Relaxed structures: Mg5Ag2Zn

One point defect at a time was put into Mg5Ag2Zn: Mg vacancy (next to 4 Ag, 8 Mg and 2 Zn); Zn vacancy; Ag vacancy. The perfect cell has 32 atoms. Its lattice was held, and the atoms relaxed.

Mg5Ag2Zn (Pbam), relaxed in r2SCAN:
{"group": "Pbam", "cell": {"a": 5.863, "b": 11.271, "c": 4.557}, "sites": [["Ag", "4h", 0.1456, 0.8699, 0.5], ["Mg", "2a", 0, 0, 0], ["Mg", "4g", 0.1233, 0.2651, 0], ["Mg", "4h", 0.1617, 0.612, 0.5], ["Zn", "2c", 0, 0.5, 0]]}

Mg5Ag2Zn (Pbam), relaxed in PBEsol:
{"group": "Pbam", "cell": {"a": 5.845, "b": 11.24, "c": 4.525}, "sites": [["Ag", "4h", 0.1483, 0.8698, 0.5], ["Mg", "2a", 0, 0, 0], ["Mg", "4g", 0.1202, 0.265, 0], ["Mg", "4h", 0.1638, 0.6121, 0.5], ["Zn", "2c", 0, 0.5, 0]]}

Mg5Ag2Zn (Pbam), relaxed in r2SCAN+rVV10:
{"group": "Pbam", "cell": {"a": 5.842, "b": 11.236, "c": 4.536}, "sites": [["Ag", "4h", 0.1469, 0.8702, 0.5], ["Mg", "2a", 0, 0, 0], ["Mg", "4g", 0.1223, 0.2649, 0], ["Mg", "4h", 0.1622, 0.6123, 0.5], ["Zn", "2c", 0, 0.5, 0]]}

A neutral Mg vacancy (next to 4 Ag, 8 Mg and 2 Zn) in Mg5Ag2Zn (Pbam), 32-atom cell, relaxed in r2SCAN:
{"group": "C2/m", "cell": {"a": 11.726, "b": 9.115, "c": 11.271, "beta": 90.0}, "sites": [["Ag", "8j", 0.0651, 0.2393, 0.8755], ["Ag", "8j", 0.1685, 0.2547, 0.3664], ["Mg", "2b", 0, 0.5, 0], ["Mg", "4i", 0.0518, 0.5, 0.2641], ["Mg", "4i", 0.0604, 0, 0.2502], ["Mg", "4i", 0.1913, 0, 0.7528], ["Mg", "4i", 0.1939, 0.5, 0.8045], ["Mg", "4i", 0.2498, 0, 0.4864], ["Mg", "8j", 0.0855, 0.2523, 0.6153], ["Mg", "8j", 0.1776, 0.2766, 0.1066], ["Zn", "2c", 0, 0, 0.5], ["Zn", "2d", 0, 0.5, 0.5], ["Zn", "4i", 0.1314, 0, 0.0002]]}

A neutral Mg vacancy (next to 4 Ag, 8 Mg and 2 Zn) in Mg5Ag2Zn (Pbam), 32-atom cell, relaxed in PBEsol:
{"group": "C2/m", "cell": {"a": 11.691, "b": 9.049, "c": 11.24, "beta": 90.0}, "sites": [["Ag", "8j", 0.0654, 0.2396, 0.8751], ["Ag", "8j", 0.1674, 0.2553, 0.3668], ["Mg", "2b", 0, 0.5, 0], ["Mg", "4i", 0.0507, 0.5, 0.2636], ["Mg", "4i", 0.0599, 0, 0.2511], ["Mg", "4i", 0.1921, 0, 0.7537], ["Mg", "4i", 0.1948, 0.5, 0.8068], ["Mg", "4i", 0.2497, 0, 0.4862], ["Mg", "8j", 0.0863, 0.2523, 0.6155], ["Mg", "8j", 0.177, 0.2762, 0.1063], ["Zn", "2c", 0, 0, 0.5], ["Zn", "2d", 0, 0.5, 0.5], ["Zn", "4i", 0.1248, 0, 0.0011]]}

A neutral Mg vacancy (next to 4 Ag, 8 Mg and 2 Zn) in Mg5Ag2Zn (Pbam), 32-atom cell, relaxed in r2SCAN+rVV10:
{"group": "C2/m", "cell": {"a": 11.684, "b": 9.073, "c": 11.236, "beta": 90.0}, "sites": [["Ag", "8j", 0.0643, 0.239, 0.8756], ["Ag", "8j", 0.1678, 0.2546, 0.3666], ["Mg", "2b", 0, 0.5, 0], ["Mg", "4i", 0.0516, 0.5, 0.2638], ["Mg", "4i", 0.0605, 0, 0.2505], ["Mg", "4i", 0.1912, 0, 0.7528], ["Mg", "4i", 0.194, 0.5, 0.805], ["Mg", "4i", 0.2499, 0, 0.4864], ["Mg", "8j", 0.0859, 0.2524, 0.6156], ["Mg", "8j", 0.1781, 0.2772, 0.1065], ["Zn", "2c", 0, 0, 0.5], ["Zn", "2d", 0, 0.5, 0.5], ["Zn", "4i", 0.1297, 0, 0.0007]]}

A neutral Zn vacancy in Mg5Ag2Zn (Pbam), 32-atom cell, relaxed in r2SCAN:
{"group": "C2/m", "cell": {"a": 11.726, "b": 9.115, "c": 11.271, "beta": 90.0}, "sites": [["Ag", "8j", 0.0758, 0.2498, 0.8689], ["Ag", "8j", 0.1776, 0.2523, 0.3698], ["Mg", "2a", 0, 0, 0], ["Mg", "2b", 0, 0.5, 0], ["Mg", "4i", 0.0595, 0.5, 0.2654], ["Mg", "4i", 0.0612, 0, 0.2767], ["Mg", "4i", 0.19, 0, 0.7645], ["Mg", "4i", 0.1901, 0.5, 0.764], ["Mg", "4i", 0.248, 0, 0.4986], ["Mg", "8j", 0.0804, 0.2469, 0.6088], ["Mg", "8j", 0.1675, 0.2494, 0.1128], ["Zn", "2d", 0, 0.5, 0.5], ["Zn", "4i", 0.248, 0, 0.9997]]}

A neutral Zn vacancy in Mg5Ag2Zn (Pbam), 32-atom cell, relaxed in PBEsol:
{"group": "C2/m", "cell": {"a": 11.691, "b": 9.049, "c": 11.24, "beta": 90.0}, "sites": [["Ag", "8j", 0.0769, 0.2499, 0.8687], ["Ag", "8j", 0.1775, 0.2532, 0.3693], ["Mg", "2a", 0, 0, 0], ["Mg", "2b", 0, 0.5, 0], ["Mg", "4i", 0.0584, 0.5, 0.2652], ["Mg", "4i", 0.0603, 0, 0.2783], ["Mg", "4i", 0.1909, 0, 0.7642], ["Mg", "4i", 0.191, 0.5, 0.7639], ["Mg", "4i", 0.2474, 0, 0.4982], ["Mg", "8j", 0.0807, 0.2461, 0.6082], ["Mg", "8j", 0.1666, 0.2491, 0.1128], ["Zn", "2d", 0, 0.5, 0.5], ["Zn", "4i", 0.2483, 0, 0.9995]]}

A neutral Zn vacancy in Mg5Ag2Zn (Pbam), 32-atom cell, relaxed in r2SCAN+rVV10:
{"group": "C2/m", "cell": {"a": 11.684, "b": 9.073, "c": 11.236, "beta": 90.0}, "sites": [["Ag", "8j", 0.0765, 0.2498, 0.8691], ["Ag", "8j", 0.1775, 0.2527, 0.3699], ["Mg", "2a", 0, 0, 0], ["Mg", "2b", 0, 0.5, 0], ["Mg", "4i", 0.0591, 0.5, 0.2651], ["Mg", "4i", 0.0608, 0, 0.2768], ["Mg", "4i", 0.1905, 0, 0.7644], ["Mg", "4i", 0.1905, 0.5, 0.7636], ["Mg", "4i", 0.2476, 0, 0.4985], ["Mg", "8j", 0.0805, 0.2465, 0.6088], ["Mg", "8j", 0.1671, 0.2493, 0.113], ["Zn", "2d", 0, 0.5, 0.5], ["Zn", "4i", 0.2484, 0, 0.9997]]}

A neutral Ag vacancy in Mg5Ag2Zn (Pbam), 32-atom cell, relaxed in r2SCAN:
31
Lattice="-5.863 0 -4.5575 5.863 0 -4.5575 0 -11.2705 0" pbc="T T T"
Mg 2.025 -10.025 -6.836
Ag -0.879 -9.865 -6.836
Ag 2.022 -7.078 -6.836
Mg -1.004 -6.911 -6.836
Mg 0.839 -4.343 -6.836
Ag -2.076 -4.128 -6.836
Mg -1.833 -1.318 -6.836
Mg 5.087 -3.032 -4.657
Zn -2.747 -11.257 -4.58
Mg -2.227 -8.577 -4.551
Mg 3.636 -8.577 -4.564
Mg -5.163 -8.303 -4.551
Mg 0.7 -8.303 -4.564
Zn -0.062 -5.674 -4.569
Mg -2.996 -5.604 -4.558
Mg 2.867 -5.604 -4.557
Mg 2.191 -2.59 -4.579
Mg 0.152 -0.051 -4.604
Zn 3.116 -11.257 -4.535
Zn 5.801 -5.674 -4.546
Mg -0.776 -3.032 -4.458
Mg -3.671 -2.59 -4.536
Mg -5.711 -0.051 -4.511
Mg 2.023 -10.031 -2.279
Ag -0.818 -9.812 -2.279
Ag 2.029 -7.104 -2.279
Mg -1.013 -6.868 -2.279
Mg 0.929 -4.395 -2.279
Ag -2.242 -4.098 -2.279
Ag 0.886 -1.5 -2.279
Mg -1.932 -1.228 -2.279

A neutral Ag vacancy in Mg5Ag2Zn (Pbam), 32-atom cell, relaxed in PBEsol:
31
Lattice="-5.8454 0 -4.5246 5.8454 0 -4.5246 0 -11.2405 0" pbc="T T T"
Mg 2.007 -10.002 -6.787
Ag -0.897 -9.836 -6.787
Ag 2.004 -7.056 -6.787
Mg -1.008 -6.896 -6.787
Mg 0.842 -4.327 -6.787
Ag -2.058 -4.122 -6.787
Mg -1.827 -1.322 -6.787
Zn -2.725 -11.213 -4.554
Mg 5.083 -3.031 -4.625
Mg 2.192 -2.573 -4.559
Mg 0.157 -0.061 -4.577
Zn 3.121 -11.213 -4.495
Mg -2.238 -8.546 -4.516
Mg 3.608 -8.546 -4.533
Mg -5.164 -8.289 -4.517
Mg 0.681 -8.289 -4.532
Zn -0.047 -5.664 -4.537
Zn 5.798 -5.664 -4.512
Mg -2.978 -5.586 -4.526
Mg 2.867 -5.586 -4.524
Mg -3.654 -2.573 -4.49
Mg -5.689 -0.061 -4.472
Mg -0.762 -3.031 -4.424
Mg 2.001 -10.003 -2.262
Ag -0.831 -9.792 -2.262
Ag 2.007 -7.083 -2.262
Mg -1.017 -6.847 -2.262
Mg 0.94 -4.38 -2.262
Ag -2.228 -4.086 -2.262
Ag 0.892 -1.5 -2.262
Mg -1.92 -1.222 -2.262

A neutral Ag vacancy in Mg5Ag2Zn (Pbam), 32-atom cell, relaxed in r2SCAN+rVV10:
31
Lattice="-5.8422 0 -4.5364 5.8422 0 -4.5364 0 -11.2363 0" pbc="T T T"
Mg 2.02 -9.995 -6.805
Ag -0.883 -9.836 -6.805
Ag 2.007 -7.051 -6.805
Mg -1.007 -6.889 -6.805
Mg 0.836 -4.325 -6.805
Ag -2.07 -4.121 -6.805
Mg -1.821 -1.318 -6.805
Zn -2.721 -11.219 -4.561
Mg 5.073 -3.02 -4.634
Mg 2.187 -2.58 -4.56
Mg 0.164 -0.056 -4.59
Zn 3.122 -11.219 -4.512
Mg -2.226 -8.544 -4.53
Mg 3.616 -8.544 -4.543
Mg -5.152 -8.282 -4.528
Mg 0.69 -8.282 -4.545
Zn -0.066 -5.657 -4.549
Zn 5.776 -5.657 -4.524
Mg -2.99 -5.585 -4.538
Mg 2.852 -5.585 -4.535
Mg -3.655 -2.58 -4.513
Mg -5.678 -0.056 -4.483
Mg -0.769 -3.02 -4.439
Mg 2.014 -10 -2.268
Ag -0.819 -9.791 -2.268
Ag 2.011 -7.079 -2.268
Mg -1.014 -6.851 -2.268
Mg 0.922 -4.378 -2.268
Ag -2.225 -4.095 -2.268
Ag 0.888 -1.491 -2.268
Mg -1.923 -1.228 -2.268
